Relaxed structures: CdGa2SnAs4

In CdGa2SnAs4, every Cd atom was replaced by Mg, Zn or Hg. Each began in the structure of CdGa2SnAs4, and the atoms and the lattice relaxed within its symmetry.

CdGa2SnAs4 (I-42m), relaxed in PBEsol:
{"group": "I-42m", "cell": {"a": 5.86, "c": 11.749}, "sites": [["As", "8i", 0.249, 0.249, 0.8658], ["Cd", "2a", 0, 0, 0], ["Ga", "4d", 0, 0.5, 0.25], ["Sn", "2b", 0, 0, 0.5]]}

MgGa2SnAs4 (I-42m), relaxed in r2SCAN:
{"group": "I-42m", "cell": {"a": 5.842, "c": 11.772}, "sites": [["As", "8i", 0.2473, 0.2473, 0.8667], ["Ga", "4d", 0, 0.5, 0.25], ["Mg", "2a", 0, 0, 0], ["Sn", "2b", 0, 0, 0.5]]}

MgGa2SnAs4 (I-42m), relaxed in PBEsol:
{"group": "I-42m", "cell": {"a": 5.831, "c": 11.762}, "sites": [["As", "8i", 0.247, 0.247, 0.8665], ["Ga", "4d", 0, 0.5, 0.25], ["Mg", "2a", 0, 0, 0], ["Sn", "2b", 0, 0, 0.5]]}

ZnGa2SnAs4 (I-42m), relaxed in PBEsol:
{"group": "I-42m", "cell": {"a": 5.746, "c": 11.543}, "sites": [["As", "8i", 0.2366, 0.2366, 0.8707], ["Ga", "4d", 0, 0.5, 0.25], ["Sn", "2b", 0, 0, 0.5], ["Zn", "2a", 0, 0, 0]]}

HgGa2SnAs4 (I-42m), relaxed in PBEsol:
{"group": "I-42m", "cell": {"a": 5.867, "c": 11.75}, "sites": [["As", "8i", 0.2492, 0.2492, 0.8656], ["Ga", "4d", 0, 0.5, 0.25], ["Hg", "2a", 0, 0, 0], ["Sn", "2b", 0, 0, 0.5]]}

ZnGa2SnAs4 (I-42m), held on the lattice of CdGa2SnAs4, relaxed in r2SCAN:
{"group": "I-42m", "cell": {"a": 5.877, "c": 11.784}, "sites": [["As", "8i", 0.2387, 0.2387, 0.8707], ["Ga", "4d", 0, 0.5, 0.25], ["Sn", "2b", 0, 0, 0.5], ["Zn", "2a", 0, 0, 0]]}

ZnGa2SnAs4 (I-42m), held on the lattice of CdGa2SnAs4, relaxed in PBEsol:
{"group": "I-42m", "cell": {"a": 5.86, "c": 11.749}, "sites": [["As", "8i", 0.2375, 0.2375, 0.8708], ["Ga", "4d", 0, 0.5, 0.25], ["Sn", "2b", 0, 0, 0.5], ["Zn", "2a", 0, 0, 0]]}
